Relaxed structures: CdZnS2

The Zn and Cd atoms of CdZnS2 were arranged in different patterns on the sites that they share. All patterns used one cell of 16 atoms with 8 of these sites, and the atoms and the lattice relaxed.

CdZnS2 (P3m1), P3m1 order with 25% unlike pairs, relaxed in r2SCAN (VASP):
{"group": "P3m1", "cell": {"a": 3.965, "c": 13.166}, "sites": [["Cd", "1b", "1/3", "2/3", 0.9935], ["Cd", "1c", "2/3", "1/3", 0.263], ["S", "1a", 0, 0, 0.9166], ["S", "1b", "1/3", "2/3", 0.1851], ["S", "1b", "1/3", "2/3", 0.6865], ["S", "1c", "2/3", "1/3", 0.4556], ["Zn", "1a", 0, 0, 0.74], ["Zn", "1b", "1/3", "2/3", 0.5097]]}

CdZnS2 (P3m1), P3m1 order with 25% unlike pairs, relaxed in PBE (GPAW):
{"group": "P3m1", "cell": {"a": 4.002, "c": 13.232}, "sites": [["Cd", "1b", "1/3", "2/3", 0.9937], ["Cd", "1c", "2/3", "1/3", 0.2616], ["S", "1a", 0, 0, 0.9186], ["S", "1b", "1/3", "2/3", 0.1855], ["S", "1b", "1/3", "2/3", 0.6867], ["S", "1c", "2/3", "1/3", 0.4543], ["Zn", "1a", 0, 0, 0.7409], ["Zn", "1b", "1/3", "2/3", 0.5087]]}

CdZnS2 (P63mc), P3m1 order with 50% unlike pairs, relaxed in r2SCAN (VASP):
{"group": "P6_3mc", "cell": {"a": 3.968, "c": 13.139}, "sites": [["Cd", "2b", "1/3", "2/3", 0.2531], ["S", "2a", 0, 0, 0.1762], ["S", "2b", "1/3", "2/3", 0.4461], ["Zn", "2a", 0, 0, 0.4996]]}

CdZnS2 (P63mc), P3m1 order with 50% unlike pairs, relaxed in PBE (GPAW):
{"group": "P6_3mc", "cell": {"a": 4.004, "c": 13.21}, "sites": [["Cd", "2b", "1/3", "2/3", 0.7475], ["S", "2a", 0, 0, 0.3228], ["S", "2b", "1/3", "2/3", 0.5544], ["Zn", "2a", 0, 0, 0.0004]]}

CdZnS2 (P3m1), P3m1 order with 38% unlike pairs, relaxed in r2SCAN (VASP):
{"group": "P3m1", "cell": {"a": 3.966, "c": 26.306}, "sites": [["Cd", "1a", 0, 0, 0.879], ["Cd", "1b", "1/3", "2/3", 0.4943], ["Cd", "1c", "2/3", "1/3", 0.1289], ["Cd", "1c", "2/3", "1/3", 0.6292], ["S", "1a", 0, 0, 0.4559], ["S", "1a", 0, 0, 0.9754], ["S", "1b", "1/3", "2/3", 0.0904], ["S", "1b", "1/3", "2/3", 0.3408], ["S", "1b", "1/3", "2/3", 0.5902], ["S", "1b", "1/3", "2/3", 0.8406], ["S", "1c", "2/3", "1/3", 0.2253], ["S", "1c", "2/3", "1/3", 0.7256], ["Zn", "1a", 0, 0, 0.3676], ["Zn", "1b", "1/3", "2/3", 0.0022], ["Zn", "1b", "1/3", "2/3", 0.2523], ["Zn", "1b", "1/3", "2/3", 0.7524]]}

CdZnS2 (P3m1), P3m1 order with 38% unlike pairs, relaxed in PBE (GPAW):
{"group": "P3m1", "cell": {"a": 4.003, "c": 26.442}, "sites": [["Cd", "1a", 0, 0, 0.8785], ["Cd", "1b", "1/3", "2/3", 0.4946], ["Cd", "1c", "2/3", "1/3", 0.1284], ["Cd", "1c", "2/3", "1/3", 0.6287], ["S", "1a", 0, 0, 0.4571], ["S", "1a", 0, 0, 0.975], ["S", "1b", "1/3", "2/3", 0.0907], ["S", "1b", "1/3", "2/3", 0.3411], ["S", "1b", "1/3", "2/3", 0.5906], ["S", "1b", "1/3", "2/3", 0.8409], ["S", "1c", "2/3", "1/3", 0.2248], ["S", "1c", "2/3", "1/3", 0.7252], ["Zn", "1a", 0, 0, 0.3682], ["Zn", "1b", "1/3", "2/3", 0.002], ["Zn", "1b", "1/3", "2/3", 0.252], ["Zn", "1b", "1/3", "2/3", 0.7521]]}

CdZnS2 (P3m1), P3m1 order with 12% unlike pairs, relaxed in r2SCAN (VASP):
{"group": "P3m1", "cell": {"a": 3.965, "c": 26.335}, "sites": [["Cd", "1a", 0, 0, 0.8623], ["Cd", "1b", "1/3", "2/3", 0.2657], ["Cd", "1b", "1/3", "2/3", 0.9967], ["Cd", "1c", "2/3", "1/3", 0.1312], ["S", "1a", 0, 0, 0.4778], ["S", "1a", 0, 0, 0.9581], ["S", "1b", "1/3", "2/3", 0.0925], ["S", "1b", "1/3", "2/3", 0.3619], ["S", "1b", "1/3", "2/3", 0.5933], ["S", "1b", "1/3", "2/3", 0.824], ["S", "1c", "2/3", "1/3", 0.227], ["S", "1c", "2/3", "1/3", 0.7092], ["Zn", "1a", 0, 0, 0.3891], ["Zn", "1b", "1/3", "2/3", 0.5048], ["Zn", "1b", "1/3", "2/3", 0.7359], ["Zn", "1c", "2/3", "1/3", 0.6205]]}

CdZnS2 (P3m1), P3m1 order with 12% unlike pairs, relaxed in PBE (GPAW):
{"group": "P3m1", "cell": {"a": 4.002, "c": 26.467}, "sites": [["Cd", "1a", 0, 0, 0.863], ["Cd", "1b", "1/3", "2/3", 0.2644], ["Cd", "1b", "1/3", "2/3", 0.9967], ["Cd", "1c", "2/3", "1/3", 0.1305], ["S", "1a", 0, 0, 0.4774], ["S", "1a", 0, 0, 0.959], ["S", "1b", "1/3", "2/3", 0.0927], ["S", "1b", "1/3", "2/3", 0.3607], ["S", "1b", "1/3", "2/3", 0.5934], ["S", "1b", "1/3", "2/3", 0.8255], ["S", "1c", "2/3", "1/3", 0.2265], ["S", "1c", "2/3", "1/3", 0.71], ["Zn", "1a", 0, 0, 0.3882], ["Zn", "1b", "1/3", "2/3", 0.5044], ["Zn", "1b", "1/3", "2/3", 0.7368], ["Zn", "1c", "2/3", "1/3", 0.6208]]}
